Relaxed structures: CoNiSi4

A uniaxial stress strained CoNiSi4 along [100]. Positive strain is tensile. Indices refer to the conventional cell of the ordered crystal (C2/m). On the cubic axes of the simpler crystal in which Co and Ni aren't told apart, [100] is of the type <332>. The atoms and the rest of the lattice relaxed, so that the only stress is the imposed one.

CoNiSi4 (C2/m), -1.2% uniaxial strain along [100], relaxed in PBEsol (VASP):
{"group": "C2/m", "cell": {"a": 12.36, "b": 3.774, "c": 6.563, "beta": 99.76}, "sites": [["Co", "4i", 0.1244, 0, 0.3725], ["Ni", "4i", 0.1256, 0.5, 0.8752], ["Si", "4i", 0.0632, 0, 0.6832], ["Si", "4i", 0.0635, 0.5, 0.1907], ["Si", "4i", 0.1859, 0, 0.0648], ["Si", "4i", 0.1873, 0.5, 0.5576]]}

CoNiSi4 (C2/m), -2.4% uniaxial strain along [100], relaxed in PBEsol (VASP):
{"group": "C2/m", "cell": {"a": 12.21, "b": 3.781, "c": 6.591, "beta": 99.34}, "sites": [["Co", "4i", 0.1245, 0, 0.3724], ["Ni", "4i", 0.1255, 0.5, 0.8751], ["Si", "4i", 0.0641, 0, 0.6837], ["Si", "4i", 0.0646, 0.5, 0.1917], ["Si", "4i", 0.1849, 0, 0.0637], ["Si", "4i", 0.1863, 0.5, 0.5568]]}

CoNiSi4 (C2/m), -3.6% uniaxial strain along [100], relaxed in PBEsol (VASP):
{"group": "C2/m", "cell": {"a": 12.06, "b": 3.789, "c": 6.611, "beta": 98.79}, "sites": [["Co", "4i", 0.1246, 0, 0.3722], ["Ni", "4i", 0.1254, 0.5, 0.875], ["Si", "4i", 0.0649, 0, 0.6845], ["Si", "4i", 0.0655, 0.5, 0.1929], ["Si", "4i", 0.184, 0, 0.0622], ["Si", "4i", 0.1855, 0.5, 0.5555]]}

CoNiSi4 (C2/m), -3.6% uniaxial strain along [100], other dimensions held, relaxed in PBEsol (VASP):
{"group": "C2/m", "cell": {"a": 12.06, "b": 3.77, "c": 6.529, "beta": 99.78}, "sites": [["Co", "4i", 0.1244, 0, 0.3723], ["Ni", "4i", 0.1256, 0.5, 0.8751], ["Si", "4i", 0.0647, 0, 0.6842], ["Si", "4i", 0.0649, 0.5, 0.1916], ["Si", "4i", 0.1844, 0, 0.0633], ["Si", "4i", 0.1859, 0.5, 0.5567]]}
